Relaxed structures: PtSe2

Shear strain was applied to PtSe2 between [1-100] and [11-20]. The strain is the decrease of the right angle between them, in hundredths of a radian. Only the atoms relaxed in the strained cells.

PtSe2 (P-3m1), relaxed in rVV10 (Quantum ESPRESSO):
{"group": "P-3m1", "cell": {"a": 3.825, "c": 5.117}, "sites": [["Pt", "1b", 0, 0, 0.5], ["Se", "2d", "1/3", "2/3", 0.2429]]}

PtSe2 (P-3m1), relaxed in LDA (SIESTA):
{"group": "P-3m1", "cell": {"a": 3.749, "c": 4.943}, "sites": [["Pt", "1b", 0, 0, 0.5], ["Se", "2d", "1/3", "2/3", 0.7635]]}

PtSe2 (P-3m1), +1.12% shear strain between [1-100] and [11-20], relaxed in r2SCAN+D3(BJ) (VASP):
{"group": "P-1", "cell": {"a": 3.714, "b": 3.732, "c": 5.212, "alpha": 90.0, "beta": 90.0, "gamma": 60.48}, "sites": [["Pt", "1g", 0, 0.5, 0.5], ["Se", "2i", 0.3334, 0.8349, 0.2515]]}

PtSe2 (P-3m1), +1.12% shear strain between [1-100] and [11-20], relaxed in rev-vdW-DF2 (VASP):
{"group": "P-1", "cell": {"a": 3.765, "b": 3.784, "c": 4.978, "alpha": 90.0, "beta": 90.0, "gamma": 119.52}, "sites": [["Pt", "1g", 0, 0.5, 0.5], ["Se", "2i", 0.3333, 0.1652, 0.76]]}

PtSe2 (P-3m1), +1.12% shear strain between [1-100] and [11-20], relaxed in LDA (SIESTA):
{"group": "P-1", "cell": {"a": 3.731, "b": 3.749, "c": 4.943, "alpha": 90.0, "beta": 90.0, "gamma": 119.52}, "sites": [["Pt", "1g", 0, 0.5, 0.5], ["Se", "2i", 0.3333, 0.165, 0.7635]]}

PtSe2 (P-3m1), +2.25% shear strain between [1-100] and [11-20], relaxed in r2SCAN+D3(BJ) (VASP):
{"group": "P-1", "cell": {"a": 3.696, "b": 3.732, "c": 5.212, "alpha": 90.0, "beta": 90.0, "gamma": 119.03}, "sites": [["Pt", "1g", 0, 0.5, 0.5], ["Se", "2i", 0.3334, 0.1636, 0.7485]]}

PtSe2 (P-3m1), +2.25% shear strain between [1-100] and [11-20], relaxed in rev-vdW-DF2 (VASP):
{"group": "P-1", "cell": {"a": 3.747, "b": 3.784, "c": 4.978, "alpha": 90.0, "beta": 90.0, "gamma": 60.97}, "sites": [["Pt", "1g", 0, 0.5, 0.5], ["Se", "2i", 0.3334, 0.8363, 0.76]]}

PtSe2 (P-3m1), +2.25% shear strain between [1-100] and [11-20], relaxed in LDA (SIESTA):
{"group": "P-1", "cell": {"a": 3.712, "b": 3.749, "c": 4.943, "alpha": 90.0, "beta": 90.0, "gamma": 119.03}, "sites": [["Pt", "1g", 0, 0.5, 0.5], ["Se", "2i", 0.3334, 0.1634, 0.7635]]}

PtSe2 (P-3m1), +3.38% shear strain between [1-100] and [11-20], relaxed in r2SCAN+D3(BJ) (VASP):
{"group": "P-1", "cell": {"a": 3.677, "b": 3.732, "c": 5.212, "alpha": 90.0, "beta": 90.0, "gamma": 118.54}, "sites": [["Pt", "1g", 0, 0.5, 0.5], ["Se", "2i", 0.3335, 0.1618, 0.7486]]}

PtSe2 (P-3m1), +3.38% shear strain between [1-100] and [11-20], relaxed in rev-vdW-DF2 (VASP):
{"group": "P-1", "cell": {"a": 3.729, "b": 3.784, "c": 4.978, "alpha": 90.0, "beta": 90.0, "gamma": 118.54}, "sites": [["Pt", "1g", 0, 0.5, 0.5], ["Se", "2i", 0.3334, 0.1622, 0.7601]]}

PtSe2 (P-3m1), +3.38% shear strain between [1-100] and [11-20], relaxed in rVV10 (Quantum ESPRESSO):
{"group": "P-1", "cell": {"a": 3.769, "b": 3.825, "c": 5.117, "alpha": 90.0, "beta": 90.0, "gamma": 118.54}, "sites": [["Pt", "1g", 0, 0.5, 0.5], ["Se", "2i", 0.3335, 0.1625, 0.7571]]}

PtSe2 (P-3m1), +3.38% shear strain between [1-100] and [11-20], relaxed in LDA (SIESTA):
{"group": "P-1", "cell": {"a": 3.694, "b": 3.749, "c": 4.943, "alpha": 90.0, "beta": 90.0, "gamma": 118.54}, "sites": [["Pt", "1g", 0, 0.5, 0.5], ["Se", "2i", 0.3334, 0.1618, 0.7635]]}
